Relaxed structures: MgCdCo4O8

Biaxial strain was applied to MgCdCo4O8 in the (110) plane. Positive strain is tensile. The atoms and the rest of the lattice relaxed, so that the only stress is the imposed one.

MgCdCo4O8 (F-43m), -1.5% biaxial strain in the (110) plane, relaxed in PBE (VASP):
{"group": "Imm2", "cell": {"a": 5.79, "b": 5.966, "c": 8.189}, "sites": [["Cd", "2a", 0, 0, 0.9937], ["Co", "4c", 0.2493, 0, 0.3754], ["Co", "4d", 0, 0.2505, 0.6251], ["Mg", "2b", 0, 0.5, 0.2527], ["O", "4c", 0.2072, 0.5, 0.6445], ["O", "4c", 0.2189, 0, 0.6125], ["O", "4d", 0, 0.2188, 0.3888], ["O", "4d", 0, 0.2955, 0.8555]]}

MgCdCo4O8 (F-43m), -0.75% biaxial strain in the (110) plane, relaxed in PBE (VASP):
{"group": "Imm2", "cell": {"a": 5.834, "b": 5.922, "c": 8.251}, "sites": [["Cd", "2a", 0, 0, 0.997], ["Co", "4c", 0.2496, 0, 0.3752], ["Co", "4d", 0, 0.2502, 0.625], ["Mg", "2b", 0, 0.5, 0.2513], ["O", "4c", 0.2072, 0.5, 0.6455], ["O", "4c", 0.2194, 0, 0.6112], ["O", "4d", 0, 0.2194, 0.3894], ["O", "4d", 0, 0.2941, 0.8545]]}

MgCdCo4O8 (F-43m), +0.75% biaxial strain in the (110) plane, relaxed in PBE (VASP):
{"group": "Imm2", "cell": {"a": 5.836, "b": 5.923, "c": 8.376}, "sites": [["Cd", "2a", 0, 0, 0.0026], ["Co", "4c", 0.2497, 0, 0.6249], ["Co", "4d", 0, 0.2502, 0.3749], ["Mg", "2b", 0, 0.5, 0.7489], ["O", "4c", 0.2085, 0.5, 0.3528], ["O", "4c", 0.2204, 0, 0.3907], ["O", "4d", 0, 0.2204, 0.6088], ["O", "4d", 0, 0.2926, 0.1472]]}

MgCdCo4O8 (F-43m), +1.5% biaxial strain in the (110) plane, relaxed in PBE (VASP):
{"group": "Imm2", "cell": {"a": 5.796, "b": 5.967, "c": 8.438}, "sites": [["Cd", "2a", 0, 0, 0.9948], ["Co", "4c", 0.2494, 0, 0.3752], ["Co", "4d", 0, 0.2505, 0.6253], ["Mg", "2b", 0, 0.5, 0.2521], ["O", "4c", 0.2098, 0.5, 0.648], ["O", "4c", 0.221, 0, 0.6088], ["O", "4d", 0, 0.2209, 0.3924], ["O", "4d", 0, 0.2925, 0.8519]]}

MgCdCo4O8 (F-43m), +1.5% biaxial strain in the (110) plane, other dimensions held, relaxed in PBE (VASP):
{"group": "Imm2", "cell": {"a": 5.879, "b": 5.967, "c": 8.438}, "sites": [["Cd", "2a", 0, 0, 0.9973], ["Co", "4c", 0.2498, 0, 0.3751], ["Co", "4d", 0, 0.2503, 0.6252], ["Mg", "2b", 0, 0.5, 0.251], ["O", "4c", 0.2081, 0.5, 0.6474], ["O", "4c", 0.2197, 0, 0.609], ["O", "4d", 0, 0.2195, 0.3916], ["O", "4d", 0, 0.2931, 0.8526]]}
